Relaxed structures: Fe5PtPdNi3

In Fe5PtPdNi3, every Pd atom was replaced by Co or Zn. Each began in the structure of Fe5PtPdNi3, and the atoms and the lattice relaxed within its symmetry.

Fe5PtPdNi3 (P4mm), spin-polarized, relaxed in N12 (VASP):
{"group": "P4mm", "cell": {"a": 2.578, "c": 17.881}, "sites": [["Fe", "1a", 0, 0, 0.2163], ["Fe", "1a", 0, 0, 0.4053], ["Fe", "1a", 0, 0, 0.5946], ["Fe", "1a", 0, 0, 0.784], ["Fe", "1a", 0, 0, 0.9999], ["Ni", "1b", 0.5, 0.5, 0.3106], ["Ni", "1b", 0.5, 0.5, 0.5], ["Ni", "1b", 0.5, 0.5, 0.6891], ["Pd", "1b", 0.5, 0.5, 0.1082], ["Pt", "1b", 0.5, 0.5, 0.892]]}

Fe5PtZnNi3 (P4mm), spin-polarized, relaxed in N12 (VASP):
{"group": "P4mm", "cell": {"a": 2.553, "c": 17.855}, "sites": [["Fe", "1a", 0, 0, 0.0037], ["Fe", "1a", 0, 0, 0.2125], ["Fe", "1a", 0, 0, 0.4031], ["Fe", "1a", 0, 0, 0.5947], ["Fe", "1a", 0, 0, 0.7863], ["Ni", "1b", 0.5, 0.5, 0.3069], ["Ni", "1b", 0.5, 0.5, 0.4989], ["Ni", "1b", 0.5, 0.5, 0.6904], ["Pt", "1b", 0.5, 0.5, 0.8955], ["Zn", "1b", 0.5, 0.5, 0.108]]}
